Relaxed structures: CaCuO2

The amount of W in CaCuO2 was varied, by putting it in place of one Ca atom in cells of 32 and 16 atoms. In each cell the atoms and the lattice relaxed.

CaCuO2 (P4/mmm), relaxed in rev-vdW-DF2 (CP2K):
{"group": "P4/mmm", "cell": {"a": 3.878, "c": 3.174}, "sites": [["Ca", "1a", 0, 0, 0], ["Cu", "1d", 0.5, 0.5, 0.5], ["O", "2e", 0, 0.5, 0.5]]}

W substituting for Ca in CaCuO2 (P4/mmm), 12.5% W, relaxed in r2SCAN (our DFT code):
{"group": "I4/mmm", "cell": {"a": 7.722, "c": 12.405}, "sites": [["Ca", "2b", 0, 0, 0.5], ["Ca", "4c", 0, 0.5, 0], ["Ca", "4d", 0, 0.5, 0.25], ["Ca", "4e", 0, 0, 0.2515], ["Cu", "16m", 0.2491, 0.2491, 0.1208], ["O", "16n", 0, 0.222, 0.1052], ["O", "16n", 0, 0.2588, 0.3692], ["W", "2a", 0, 0, 0]]}

W substituting for Ca in CaCuO2 (P4/mmm), 12.5% W, relaxed in PBEsol (our DFT code):
{"group": "I4/mmm", "cell": {"a": 7.69, "c": 12.343}, "sites": [["Ca", "2b", 0, 0, 0.5], ["Ca", "4c", 0, 0.5, 0], ["Ca", "4d", 0, 0.5, 0.25], ["Ca", "4e", 0, 0, 0.2511], ["Cu", "16m", 0.2493, 0.2493, 0.1205], ["O", "16n", 0, 0.2216, 0.1052], ["O", "16n", 0, 0.259, 0.3691], ["W", "2a", 0, 0, 0]]}

W substituting for Ca in CaCuO2 (P4/mmm), 12.5% W, relaxed in BEEF-vdW (VASP):
{"group": "I4/mmm", "cell": {"a": 7.882, "c": 12.647}, "sites": [["Ca", "2b", 0, 0, 0.5], ["Ca", "4c", 0, 0.5, 0], ["Ca", "4d", 0, 0.5, 0.25], ["Ca", "4e", 0, 0, 0.2506], ["Cu", "16m", 0.249, 0.249, 0.1208], ["O", "16n", 0, 0.2193, 0.1036], ["O", "16n", 0, 0.2608, 0.3679], ["W", "2a", 0, 0, 0]]}

W substituting for Ca in CaCuO2 (P4/mmm), 12.5% W, relaxed in r2SCAN+SOC (our DFT code):
{"group": "I4/mmm", "cell": {"a": 7.721, "c": 12.406}, "sites": [["Ca", "2b", 0, 0, 0.5], ["Ca", "4c", 0, 0.5, 0], ["Ca", "4d", 0, 0.5, 0.25], ["Ca", "4e", 0, 0, 0.2517], ["Cu", "16m", 0.2491, 0.2491, 0.121], ["O", "16n", 0, 0.222, 0.1051], ["O", "16n", 0, 0.2588, 0.3692], ["W", "2a", 0, 0, 0]]}

W substituting for Ca in CaCuO2 (P4/mmm), 12.5% W, relaxed in HSE06 (our DFT code):
{"group": "I4/mmm", "cell": {"a": 7.77, "c": 12.447}, "sites": [["Ca", "2b", 0, 0, 0.5], ["Ca", "4c", 0, 0.5, 0], ["Ca", "4d", 0, 0.5, 0.25], ["Ca", "4e", 0, 0, 0.2525], ["Cu", "16m", 0.2491, 0.2491, 0.1197], ["O", "16n", 0, 0.2167, 0.1017], ["O", "16n", 0, 0.2612, 0.3676], ["W", "2a", 0, 0, 0]]}

W substituting for Ca in CaCuO2 (P4/mmm), 25% W, relaxed in r2SCAN (our DFT code):
{"group": "I4/mmm", "cell": {"a": 7.697, "c": 6.027}, "sites": [["Ca", "2b", 0, 0, 0.5], ["Ca", "4c", 0, 0.5, 0], ["Cu", "8f", 0.25, 0.25, 0.25], ["O", "16n", 0, 0.2345, 0.222], ["W", "2a", 0, 0, 0]]}

W substituting for Ca in CaCuO2 (P4/mmm), 25% W, relaxed in PBEsol (our DFT code):
{"group": "I4/mmm", "cell": {"a": 7.665, "c": 6.005}, "sites": [["Ca", "2b", 0, 0, 0.5], ["Ca", "4c", 0, 0.5, 0], ["Cu", "8f", 0.25, 0.25, 0.25], ["O", "16n", 0, 0.2328, 0.2205], ["W", "2a", 0, 0, 0]]}

W substituting for Ca in CaCuO2 (P4/mmm), 25% W, relaxed in BEEF-vdW (VASP):
{"group": "I4/mmm", "cell": {"a": 7.846, "c": 6.15}, "sites": [["Ca", "2b", 0, 0, 0.5], ["Ca", "4c", 0, 0.5, 0], ["Cu", "8f", 0.25, 0.25, 0.25], ["O", "16n", 0, 0.2329, 0.2199], ["W", "2a", 0, 0, 0]]}

W substituting for Ca in CaCuO2 (P4/mmm), 25% W, relaxed in r2SCAN+SOC (our DFT code):
{"group": "I4/mmm", "cell": {"a": 7.696, "c": 6.029}, "sites": [["Ca", "2b", 0, 0, 0.5], ["Ca", "4c", 0, 0.5, 0], ["Cu", "8f", 0.25, 0.25, 0.25], ["O", "16n", 0, 0.2347, 0.2223], ["W", "2a", 0, 0, 0]]}

W substituting for Ca in CaCuO2 (P4/mmm), 25% W, relaxed in HSE06 (our DFT code):
{"group": "I4/mmm", "cell": {"a": 7.735, "c": 5.998}, "sites": [["Ca", "2b", 0, 0, 0.5], ["Ca", "4c", 0, 0.5, 0], ["Cu", "8f", 0.25, 0.25, 0.25], ["O", "16n", 0, 0.2344, 0.2182], ["W", "2a", 0, 0, 0]]}

W substituting for Ca in CaCuO2 (P4/mmm), 25% W, relaxed in rev-vdW-DF2 (CP2K):
{"group": "I4/mmm", "cell": {"a": 7.77, "c": 6.067}, "sites": [["Ca", "2b", 0, 0, 0.5], ["Ca", "4c", 0, 0.5, 0], ["Cu", "8f", 0.25, 0.25, 0.25], ["O", "16n", 0, 0.2327, 0.2202], ["W", "2a", 0, 0, 0]]}
